Relaxed structures: Ag2HgSiS2Se2

In Ag2HgSiS2Se2, every Ag atom was replaced by Li, Na or Au. Each began in the structure of Ag2HgSiS2Se2, and the atoms and the lattice relaxed within its symmetry.

Ag2HgSiS2Se2 (Fmm2), relaxed in LDA (VASP):
{"group": "Fmm2", "cell": {"a": 7.884, "b": 8.098, "c": 11.382}, "sites": [["Ag", "8b", 0.25, 0.25, 0.0012], ["Hg", "4a", 0, 0, 0.2407], ["S", "8d", 0.2191, 0, 0.619], ["Se", "8c", 0, 0.2202, 0.8563], ["Si", "4a", 0, 0, 0.7301]]}

Ag2HgSiS2Se2 (Fmm2), relaxed in r2SCAN+SOC (our DFT code):
{"group": "Fmm2", "cell": {"a": 7.977, "b": 8.175, "c": 11.797}, "sites": [["Ag", "8b", 0.25, 0.25, 0.5], ["Hg", "4a", 0, 0, 0.2447], ["S", "8d", 0.2173, 0, 0.6231], ["Se", "8c", 0, 0.2174, 0.8521], ["Si", "4a", 0, 0, 0.7288]]}

Ag2HgSiS2Se2 (Fmm2), relaxed in HISS+SOC (our DFT code):
{"group": "Fmm2", "cell": {"a": 7.906, "b": 8.094, "c": 11.951}, "sites": [["Ag", "8b", 0.25, 0.25, 0.499], ["Hg", "4a", 0, 0, 0.2427], ["S", "8d", 0.2175, 0, 0.6262], ["Se", "8c", 0, 0.2188, 0.8502], ["Si", "4a", 0, 0, 0.7304]]}

Ag2HgSiS2Se2 (Fmm2), relaxed in WC (SIESTA):
{"group": "Fmm2", "cell": {"a": 7.921, "b": 8.22, "c": 11.681}, "sites": [["Ag", "8b", 0.25, 0.25, 0.0032], ["Hg", "4a", 0, 0, 0.2367], ["S", "8d", 0.2183, 0, 0.6199], ["Se", "8c", 0, 0.2216, 0.8544], ["Si", "4a", 0, 0, 0.7321]]}

Li2HgSiS2Se2 (Fmm2), relaxed in r2SCAN+SOC (our DFT code):
{"group": "Fmm2", "cell": {"a": 7.875, "b": 8.04, "c": 11.231}, "sites": [["Hg", "4a", 0, 0, 0.2427], ["Li", "8b", 0.25, 0.25, 0.4992], ["S", "8d", 0.2161, 0, 0.6158], ["Se", "8c", 0, 0.2174, 0.8606], ["Si", "4a", 0, 0, 0.73]]}

Li2HgSiS2Se2 (Fmm2), relaxed in HISS+SOC (our DFT code):
{"group": "Fmm2", "cell": {"a": 7.794, "b": 7.97, "c": 11.273}, "sites": [["Hg", "4a", 0, 0, 0.2411], ["Li", "8b", 0.25, 0.25, 0.4993], ["S", "8d", 0.2168, 0, 0.6174], ["Se", "8c", 0, 0.2186, 0.8592], ["Si", "4a", 0, 0, 0.7309]]}

Na2HgSiS2Se2 (Fmm2), relaxed in PBEsol (our DFT code):
{"group": "Fmm2", "cell": {"a": 7.835, "b": 8.083, "c": 13.087}, "sites": [["Hg", "4a", 0, 0, 0.2425], ["Na", "8b", 0.25, 0.25, 0.4978], ["S", "8d", 0.2175, 0, 0.6339], ["Se", "8c", 0, 0.2168, 0.8432], ["Si", "4a", 0, 0, 0.7316]]}

Na2HgSiS2Se2 (Fmm2), relaxed in LDA (VASP):
{"group": "Fmm2", "cell": {"a": 7.745, "b": 8.002, "c": 12.908}, "sites": [["Hg", "4a", 0, 0, 0.2413], ["Na", "8b", 0.25, 0.25, 0.4978], ["S", "8d", 0.2182, 0, 0.6326], ["Se", "8c", 0, 0.2178, 0.8448], ["Si", "4a", 0, 0, 0.7322]]}

Na2HgSiS2Se2 (Fmm2), relaxed in r2SCAN+SOC (our DFT code):
{"group": "Fmm2", "cell": {"a": 7.918, "b": 8.129, "c": 13.02}, "sites": [["Hg", "4a", 0, 0, 0.245], ["Na", "8b", 0.25, 0.25, 0.4974], ["S", "8d", 0.2161, 0, 0.6337], ["Se", "8c", 0, 0.2154, 0.8432], ["Si", "4a", 0, 0, 0.7304]]}

Na2HgSiS2Se2 (Fmm2), relaxed in HSE06 (VASP):
{"group": "Fmm2", "cell": {"a": 7.941, "b": 8.146, "c": 13.053}, "sites": [["Hg", "4a", 0, 0, 0.2448], ["Na", "8b", 0.25, 0.25, 0.4974], ["S", "8d", 0.2151, 0, 0.6343], ["Se", "8c", 0, 0.2148, 0.8426], ["Si", "4a", 0, 0, 0.7304]]}

Na2HgSiS2Se2 (Fmm2), relaxed in HISS+SOC (our DFT code):
{"group": "Fmm2", "cell": {"a": 7.844, "b": 8.065, "c": 13.081}, "sites": [["Hg", "4a", 0, 0, 0.2432], ["Na", "8b", 0.25, 0.25, 0.4976], ["S", "8d", 0.2167, 0, 0.6352], ["Se", "8c", 0, 0.2168, 0.8418], ["Si", "4a", 0, 0, 0.7314]]}

Au2HgSiS2Se2 (Fmm2), unstable to distortion according to a learned potential, relaxed in LDA (VASP):
{"group": "Fmm2", "cell": {"a": 7.929, "b": 8.243, "c": 11.081}, "sites": [["Au", "8b", 0.25, 0.25, 0.0081], ["Hg", "4a", 0, 0, 0.2449], ["S", "8d", 0.2218, 0, 0.613], ["Se", "8c", 0, 0.2189, 0.8554], ["Si", "4a", 0, 0, 0.7259]]}

Au2HgSiS2Se2 (Fmm2), unstable to distortion according to a learned potential, relaxed in r2SCAN+SOC (our DFT code):
{"group": "Fmm2", "cell": {"a": 8.007, "b": 8.385, "c": 11.253}, "sites": [["Au", "8b", 0.25, 0.25, 0.0148], ["Hg", "4a", 0, 0, 0.2524], ["S", "8d", 0.2208, 0, 0.6108], ["Se", "8c", 0, 0.2146, 0.8496], ["Si", "4a", 0, 0, 0.7211]]}

Au2HgSiS2Se2 (Fmm2), unstable to distortion according to a learned potential, relaxed in HISS+SOC (our DFT code):
{"group": "Fmm2", "cell": {"a": 7.951, "b": 8.206, "c": 11.372}, "sites": [["Au", "8b", 0.25, 0.25, 0.0071], ["Hg", "4a", 0, 0, 0.246], ["S", "8d", 0.2194, 0, 0.6178], ["Se", "8c", 0, 0.2181, 0.8511], ["Si", "4a", 0, 0, 0.7258]]}

Au2HgSiS2Se2 (Fmm2), unstable to distortion according to a learned potential, relaxed in WC (SIESTA):
{"group": "Fmm2", "cell": {"a": 7.906, "b": 8.423, "c": 11.336}, "sites": [["Au", "8b", 0.25, 0.25, 0.013], ["Hg", "4a", 0, 0, 0.2435], ["S", "8d", 0.2231, 0, 0.6121], ["Se", "8c", 0, 0.2188, 0.852], ["Si", "4a", 0, 0, 0.7262]]}

Au2HgSiS2Se2 (Fmm2), held on the lattice of Ag2HgSiS2Se2, relaxed in PBEsol (our DFT code):
{"group": "Fmm2", "cell": {"a": 7.947, "b": 8.154, "c": 11.532}, "sites": [["Au", "8b", 0.25, 0.25, 0.0062], ["Hg", "4a", 0, 0, 0.245], ["S", "8d", 0.2211, 0, 0.6153], ["Se", "8c", 0, 0.2181, 0.855], ["Si", "4a", 0, 0, 0.7258]]}

Au2HgSiS2Se2 (Fmm2), held on the lattice of Ag2HgSiS2Se2, relaxed in r2SCAN+SOC (our DFT code):
{"group": "Fmm2", "cell": {"a": 7.977, "b": 8.175, "c": 11.797}, "sites": [["Au", "8b", 0.25, 0.25, 0.0084], ["Hg", "4a", 0, 0, 0.2495], ["S", "8d", 0.2201, 0, 0.6159], ["Se", "8c", 0, 0.2155, 0.8513], ["Si", "4a", 0, 0, 0.7232]]}

Au2HgSiS2Se2 (Fmm2), held on the lattice of Ag2HgSiS2Se2, relaxed in HISS+SOC (our DFT code):
{"group": "Fmm2", "cell": {"a": 7.903, "b": 8.095, "c": 11.951}, "sites": [["Au", "8b", 0.25, 0.25, 0.0043], ["Hg", "4a", 0, 0, 0.2454], ["S", "8d", 0.2191, 0, 0.621], ["Se", "8c", 0, 0.218, 0.8505], ["Si", "4a", 0, 0, 0.7269]]}
